Relaxed structures: Co3Ni3Sb2

In Co3Ni3Sb2, every Ni atom was replaced by Cu or Pd. Each began in the structure of Co3Ni3Sb2, and the atoms and the lattice relaxed within its symmetry.

Co3Pd3Sb2 (P4mm), held on the lattice of Co3Ni3Sb2, spin-polarized, relaxed in PBEsol (Quantum ESPRESSO):
{"group": "P4mm", "cell": {"a": 3.663, "c": 7.306}, "sites": [["Co", "1b", 0.5, 0.5, 0.4833], ["Co", "2c", 0, 0.5, 0.259], ["Pd", "1b", 0.5, 0.5, 0.0146], ["Pd", "2c", 0, 0.5, 0.7407], ["Sb", "1a", 0, 0, 0.0216], ["Sb", "1a", 0, 0, 0.4812]]}
